Crystal record: Cs4K2Mn2O7 (P21/c)

The starting structure is that of Cs6Ti2O7 (P21/c), with Ti replaced by Mn, and the Cs on one of its sites replaced by K.

Method
VASP relaxed the atoms and the lattice in PBE+U, with PBE PAW potentials (O, K_sv, Mn_pv, Cs_sv), a 520 eV cutoff, Gaussian smearing of 0.05 eV, U = 3.9 eV on Mn d and 4×3×2 k-points along the computed cell's own vectors. r2SCAN was run once at that geometry, with no U, from the same starting spins. The spins are collinear and spin–orbit coupling is left out, so no moment has an orbital part. An atom's moment is the part within a sphere round it, so the atoms' moments needn't add up to the cell's. In a test, such moments on V to Ni lay typically 0.2 to 0.4 μB from measured ordered moments. In a test, a search of spin orders like the one below ended with antiparallel spins for three in four known antiferromagnets, and with parallel ones for seven in eight ferromagnets.

Computing times, on virtual CPUs of a shared Intel Xeon server
Method | k-points | Work | Runs | Total CPU time
PBE+U (VASP) | 4×3×2 | 1 cell of 30 atoms, relaxed | 7 | 8.2 h
r2SCAN (VASP) | 4×3×2 | 1 cell of 30 atoms, fixed geometry | 1 | 2.2 h
A total includes any relaxation, mostly from another method's geometry, and further runs for band edges, spin states, other properties or references, whose cells and meshes can differ.

In a metal, r2SCAN tends to overstate moments. The PBE+U formation energy is against the pure elements, each relaxed by the same method but with no U on Mn. It includes the fitted corrections of Wang et al. (2021) that the Materials Project uses: −0.687 eV for each O and −1.668 eV for each Mn. In a test on known compounds, such values lay typically 0.05 eV per atom from measured enthalpies, and over 0.18 in one case of ten. It doesn't show whether the crystal is stable against other compounds.

Structure
The crystal is monoclinic, P21/c (No. 14), with a = 7.238 Å, b = 9.489 Å, c = 12.243 Å, β = 126.1°. These and the sites are of the conventional cell, and the computed one has 30 atoms.

Element | Site | Position | Spin moment in PBE+U (μB) | Spin moment in r2SCAN (μB)
O | 2b | 1/2, 0, 0 | −0.12 | −0.05
O | 4e | 0.2221, 0.4195, 0.2081 | −0.06 | 0.03
O | 4e | 0.4923, 0.1980, 0.4311 | −0.05 | 0.03
O | 4e | 0.0911, 0.3144, 0.3862 | −0.06 | 0.02
K | 4e | 0.2141, 0.0336, 0.4658 | 0.00 | 0.00
Mn | 4e | 0.3189, 0.3550, 0.3735 | 3.11 | 2.78
Cs | 4e | 0.5980, 0.2140, 0.2208 | 0.00 | 0.00
Cs | 4e | 0.0384, 0.6435, 0.4085 | 0.00 | 0.00

Results
Net spin moment of the 30-atom cell: PBE+U gives 12.00 μB, r2SCAN gives 12.00 μB
Formation energy: PBE+U gives −1.719 eV/atom
Volume: PBE+U gives 22.65 Å³ per atom

In PBE+U the state given has parallel spins, and no gap or one of under 0.1 eV. Its spins started with sizes of 5 μB on Mn. The crystal was first relaxed from a start with parallel spins, and two other patterns of signs were then tried at that geometry. The first state is the one given. The nearest other had antiparallel spins that cancel, and lay 3 meV per atom of Mn above it. So small a difference leaves the true order open. The relaxation kept the symmetry of the atoms and their starting spins. Any distortions of under 0.02 Å were then averaged out.